Relaxed structures: Ti3Al2

In Ti3Al2, a fraction x of the Al atoms was replaced by Ga. Every composition used one cell of 15 atoms with 6 of these sites, and the atoms and the lattice relaxed.

Ti3Al2 (C2/m), spin-polarized, relaxed in PBEsol (VASP):
{"group": "C2/m", "cell": {"a": 7.721, "b": 4.461, "c": 5.324, "beta": 118.87}, "sites": [["Al", "4i", 0.0942, 0.5, 0.7826], ["Ti", "2a", 0, 0, 0], ["Ti", "4i", 0.2022, 0, 0.6069]]}

Ti3AlGa (Cm), spin-polarized, relaxed in PBEsol (VASP):
{"group": "Cm", "cell": {"a": 7.682, "b": 4.437, "c": 5.295, "beta": 118.9}, "sites": [["Al", "2a", 0.0911, 0.5, 0.7736], ["Ga", "2a", 0.4058, 0, 0.2172], ["Ti", "2a", 0.2053, 0, 0.6161], ["Ti", "2a", 0.298, 0.5, 0.3936], ["Ti", "2a", 0.4998, 0.5, 0.9995]]}

Ti3Ga2 (C2/m), spin-polarized, relaxed in PBEsol (VASP):
{"group": "C2/m", "cell": {"a": 7.634, "b": 4.411, "c": 5.275, "beta": 118.8}, "sites": [["Ga", "4i", 0.0922, 0.5, 0.7766], ["Ti", "2a", 0, 0, 0], ["Ti", "4i", 0.2046, 0, 0.614]]}
